Relaxed structures: Ga7P6As

One point defect at a time was put into Ga7P6As: P vacancy (site 6 of 6); As-on-P antisite (site 6 of 6). The perfect cell has 28 atoms. Its lattice was held, and the atoms relaxed.

A neutral P vacancy (site 6 of 6) in Ga7P6As (Cm), 28-atom cell, relaxed in r2SCAN:
27
Lattice="-6.4268 1.9393 -0.0027 0 7.7572 0 1.1636 -3.8786 -11.561" pbc="T T T"
P -1.188 0.033 -11.165
P -1.125 3.837 -11.117
Ga -5.09 5.815 -10.849
Ga -1.445 -1.945 -9.979
Ga -1.829 1.945 -9.873
P -4.144 1.94 -9.498
Ga -4.712 -0.114 -8.48
Ga -4.718 3.99 -8.467
P -0.604 1.958 -7.856
P -0.61 -1.945 -7.82
Ga -1.215 0.022 -6.632
Ga -1.221 3.866 -6.588
P -3.573 -0.041 -6.326
P -3.569 3.919 -6.31
Ga -4.135 1.935 -5.085
Ga -4.111 5.821 -4.994
P -0.028 -0.002 -4.589
P -0.012 3.882 -4.514
Ga -0.602 1.907 -3.306
Ga -0.589 5.851 -3.288
P -2.935 1.934 -2.976
P -2.93 5.817 -2.916
Ga -3.506 3.858 -1.693
Ga -3.446 7.771 -1.674
As -5.869 3.745 -1.116
As -5.826 7.89 -1.104
Ga -6.399 5.821 -0.005

A neutral P vacancy (site 6 of 6) in Ga7P6As (Cm), 28-atom cell, relaxed in PBEsol (doubtful: it relaxed to a cell whose proportions differ from the given one's by over 8%):
27
Lattice="-6.4103 1.9339 0.0008 0.0004 7.7367 -0.0002 1.167 -3.868 -11.5408" pbc="T T T"
P -1.182 0.031 -11.146
P -1.099 3.82 -11.102
Ga -5.054 5.814 -10.778
Ga -1.47 -1.947 -9.959
Ga -1.821 1.939 -9.859
P -4.133 1.937 -9.476
Ga -4.699 -0.131 -8.48
Ga -4.688 3.998 -8.457
P -0.605 -1.943 -7.806
P -0.588 1.958 -7.847
Ga -1.207 0.025 -6.628
Ga -1.212 3.855 -6.571
P -3.563 -0.045 -6.328
P -3.557 3.91 -6.302
Ga -4.124 1.927 -5.084
Ga -4.093 5.806 -4.984
P -0.027 -0.003 -4.585
P -0.004 3.872 -4.499
Ga -0.599 1.899 -3.3
Ga -0.581 5.839 -3.275
P -2.93 1.929 -2.979
P -2.921 5.801 -2.908
Ga -3.502 3.845 -1.689
Ga -3.432 7.751 -1.67
As -5.861 3.717 -1.101
As -5.811 7.893 -1.08
Ga -6.384 5.805 -0.006

A neutral As-on-P antisite (site 6 of 6) in Ga7P6As (Cm), 28-atom cell, relaxed in r2SCAN:
28
Lattice="-6.4268 1.9393 -0.0027 0 7.7572 0 1.1636 -3.8786 -11.561" pbc="T T T"
Ga 1.122 3.873 -11.553
Ga 1.151 0.006 -11.493
P -1.17 0.01 -11.134
P -1.185 3.869 -11.141
Ga -1.713 -1.938 -9.919
Ga -1.772 1.938 -9.902
P -4.096 1.939 -9.455
As -4.096 5.818 -9.459
Ga -4.692 0.042 -8.195
Ga -4.7 3.837 -8.202
P -0.596 -1.93 -7.842
P -0.608 1.931 -7.847
Ga -1.194 0.002 -6.618
Ga -1.183 3.877 -6.635
P -3.51 0.008 -6.159
P -3.506 3.87 -6.17
Ga -4.098 5.815 -4.958
Ga -4.093 1.942 -4.936
P -0.003 0.002 -4.58
P -0.006 3.877 -4.595
Ga -0.601 1.946 -3.378
Ga -0.605 5.812 -3.386
P -2.903 1.941 -2.899
P -2.909 5.815 -2.914
Ga -3.435 3.88 -1.661
Ga -3.44 7.755 -1.669
As -5.836 3.889 -1.259
As -5.836 7.746 -1.271

A neutral As-on-P antisite (site 6 of 6) in Ga7P6As (Cm), 28-atom cell, relaxed in PBEsol (doubtful: it relaxed to a cell whose proportions differ from the given one's by over 8%):
28
Lattice="-6.4103 1.9339 0.0008 0.0004 7.7367 -0.0002 1.167 -3.868 -11.5408" pbc="T T T"
Ga 1.154 0.007 -11.469
Ga 1.125 3.862 -11.533
P -1.161 0.011 -11.112
P -1.177 3.858 -11.12
Ga -1.701 -1.932 -9.902
Ga -1.763 1.933 -9.883
P -4.08 1.934 -9.433
As -4.079 5.803 -9.438
Ga -4.676 0.043 -8.174
Ga -4.684 3.826 -8.182
P -0.591 -1.924 -7.827
P -0.603 1.925 -7.833
Ga -1.189 0.002 -6.607
Ga -1.177 3.867 -6.626
P -3.492 3.859 -6.155
P -3.498 0.008 -6.143
Ga -4.079 1.937 -4.923
Ga -4.085 5.799 -4.947
P 0 0.002 -4.573
P -0.003 3.867 -4.591
Ga -0.597 1.941 -3.376
Ga -0.602 5.796 -3.384
P -2.893 1.936 -2.891
P -2.899 5.8 -2.908
Ga -3.422 3.87 -1.656
Ga -3.427 7.734 -1.665
As -5.82 3.88 -1.255
As -5.819 7.724 -1.269
